Relaxed structures: InGaSb2

In InGaSb2, every Sb atom was replaced by P or As. Each began in the structure of InGaSb2, and the atoms and the lattice relaxed within its symmetry.

InGaP2 (P3m1), relaxed in LDA (VASP):
{"group": "P3m1", "cell": {"a": 3.969, "c": 19.524}, "sites": [["Ga", "1a", 0, 0, 0.4966], ["Ga", "1b", "1/3", "2/3", 0.3399], ["Ga", "1b", "1/3", "2/3", 0.83], ["In", "1a", 0, 0, 0.9959], ["In", "1c", "2/3", "1/3", 0.1727], ["In", "1c", "2/3", "1/3", 0.6626], ["P", "1a", 0, 0, 0.3767], ["P", "1a", 0, 0, 0.8667], ["P", "1b", "1/3", "2/3", 0.2206], ["P", "1b", "1/3", "2/3", 0.7107], ["P", "1c", "2/3", "1/3", 0.0443], ["P", "1c", "2/3", "1/3", 0.5334]]}

InGaAs2 (P3m1), relaxed in LDA (VASP):
{"group": "P3m1", "cell": {"a": 4.119, "c": 20.252}, "sites": [["As", "1a", 0, 0, 0.3767], ["As", "1a", 0, 0, 0.8671], ["As", "1b", "1/3", "2/3", 0.2199], ["As", "1b", "1/3", "2/3", 0.7105], ["As", "1c", "2/3", "1/3", 0.044], ["As", "1c", "2/3", "1/3", 0.5339], ["Ga", "1a", 0, 0, 0.497], ["Ga", "1b", "1/3", "2/3", 0.3397], ["Ga", "1b", "1/3", "2/3", 0.8302], ["In", "1a", 0, 0, 0.9959], ["In", "1c", "2/3", "1/3", 0.1722], ["In", "1c", "2/3", "1/3", 0.6628]]}

InGaAs2 (P3m1), held on the lattice of InGaSb2, relaxed in LDA (VASP):
{"group": "P3m1", "cell": {"a": 4.435, "c": 21.689}, "sites": [["As", "1a", 0, 0, 0.3765], ["As", "1a", 0, 0, 0.8682], ["As", "1b", "1/3", "2/3", 0.2181], ["As", "1b", "1/3", "2/3", 0.71], ["As", "1c", "2/3", "1/3", 0.0436], ["As", "1c", "2/3", "1/3", 0.5349], ["Ga", "1a", 0, 0, 0.4963], ["Ga", "1b", "1/3", "2/3", 0.3378], ["Ga", "1b", "1/3", "2/3", 0.8295], ["In", "1a", 0, 0, 0.9978], ["In", "1c", "2/3", "1/3", 0.1728], ["In", "1c", "2/3", "1/3", 0.6645]]}
